Relaxed structures: MnNiTe2

Films of MnNiTe2 with (10-10) faces were cut to different thicknesses. Each has the bulk's composition, and bare surfaces. The in-plane lattice was held at the bulk's, and all atoms relaxed.

MnNiTe2 (P-3m1), spin-polarized, relaxed in PBE (VASP):
{"group": "P-3m1", "cell": {"a": 4.065, "c": 5.701}, "sites": [["Mn", "1a", 0, 0, 0], ["Ni", "1b", 0, 0, 0.5], ["Te", "2d", "1/3", "2/3", 0.2647]]}

The (10-10) surface of MnNiTe2 (P-3m1), 3.5 Å film, spin-polarized, relaxed in PBE (VASP):
4
Lattice="4.0645 0 0 0 5.701 0 0 0 15.3428" pbc="T T F"
Te 0 1.602 6.559
Mn 2.032 0 7.671
Ni 2.032 2.85 7.671
Te 0 4.099 8.784

The (10-10) surface of MnNiTe2 (P-3m1), 7.0 Å film, spin-polarized, relaxed in PBE (VASP):
8
Lattice="4.0645 0 0 0 5.701 0 0 0 18.857" pbc="T T F"
Te 0 1.558 6.514
Mn 2.032 0.134 7.741
Ni 2.032 2.729 7.876
Te 0 4.197 8.685
Te 2.032 1.504 10.172
Ni 0 2.972 10.981
Mn 0 5.567 11.116
Te 2.032 4.143 12.343

The (10-10) surface of MnNiTe2 (P-3m1), 10.5 Å film, spin-polarized, relaxed in PBE (VASP):
12
Lattice="4.0645 0 0 0 5.701 0 0 0 22.3712" pbc="T T F"
Te 0 1.656 6.468
Mn 2.032 0.156 7.651
Ni 2.032 2.816 7.828
Te 0 4.24 8.754
Te 2.032 1.521 10.077
Mn 0 0 11.186
Ni 0 2.85 11.186
Te 2.032 4.18 12.294
Te 0 1.461 13.617
Ni 2.032 2.885 14.543
Mn 2.032 5.545 14.72
Te 0 4.045 15.903

The (10-10) surface of MnNiTe2 (P-3m1), 14.1 Å film, spin-polarized, relaxed in PBE (VASP):
16
Lattice="4.0645 0 0 0 5.701 0 0 0 25.8854" pbc="T T F"
Te 0 1.677 6.458
Mn 2.032 0.179 7.647
Ni 2.032 2.839 7.823
Te 0 4.257 8.756
Te 2.032 1.554 10.076
Mn 0 0.011 11.145
Ni 0 2.894 11.18
Te 2.032 4.214 12.35
Te 0 1.487 13.535
Ni 2.032 2.807 14.705
Mn 2.032 5.69 14.741
Te 0 4.146 15.81
Te 2.032 1.444 17.13
Ni 0 2.862 18.063
Mn 0 5.522 18.238
Te 2.032 4.024 19.427
